Computed properties of SrPbY4O8 (Amm2)

SrPbY4O8 was built from SrLa2O4 (Cmcm) by replacing 50% of the Sr by Pb in an ordered pattern, then replacing La by Y.

How was it computed?
The geometry is from PBE (420 eV cutoff) under symmetry constraints. Single-point runs followed with the hybrid HSE06. Values from the machine-learned potential MACE-MPA-0 follow a separate relaxation.

Computing times, on virtual CPUs of a shared Intel Xeon (Granite Rapids) server
Method | k-points | One run
PBE | 7×7×2 | 53 s on 1 CPU
r2SCAN | 7×7×2 | 1.7 min on 1 CPU
HSE06 | 4×4×1 | 3.1 min on 1 CPU
MACE-MPA-0 | n/a | under 1 s on 1 CPU
One run is the wall time to compute the 14-atom cell from scratch, at fixed geometry with those k-points, plus any analysis of its bands, orbitals and charges, which differs between methods.

The HSE06 k-mesh misses a band edge, which was reached by a step of 0.28 eV along the PBE bands. Spin-orbit coupling is left out of the properties listed below, though the crystal holds Pb.

Where are the atoms?
{"space_group": "Amm2 (No. 38)", "abc_angstrom": [11.273, 3.402, 11.222], "angles": [90, 90, 90], "sites": [["O", "4c", 0.2468, 0, 0.0001], ["O", "2b", 0.5, 0, 0.4542], ["O", "4c", 0.1399, 0, 0.2639], ["O", "2a", 0, 0, 0.5456], ["O", "4c", 0.3501, 0, 0.7412], ["Pb", "2b", 0.5, 0, 0.1055], ["Sr", "2a", 0, 0, 0.8887], ["Y", "4c", 0.3186, 0, 0.3647], ["Y", "4c", 0.1757, 0, 0.6332]]}

What does the calculation predict?
Band gap (eV): PBE gives 2.94, HSE06 gives 4.21
Formation energy (eV/atom): PBE gives −3.030, MACE-MPA-0 gives −3.160
Volume per atom (Å³): PBE gives 15.37, MACE-MPA-0 gives 15.56
Bulk modulus (GPa): MACE-MPA-0 gives 103
Harmonic-mean electron mass (m_e): PBE gives 0.833

In PBE the gap is indirect; the valence edge is mainly O p; the conduction edge is mainly Y d.

What is known of its stability?
At 0 K, MACE-MPA-0 finds no imaginary vibration in a supercell of 56 atoms.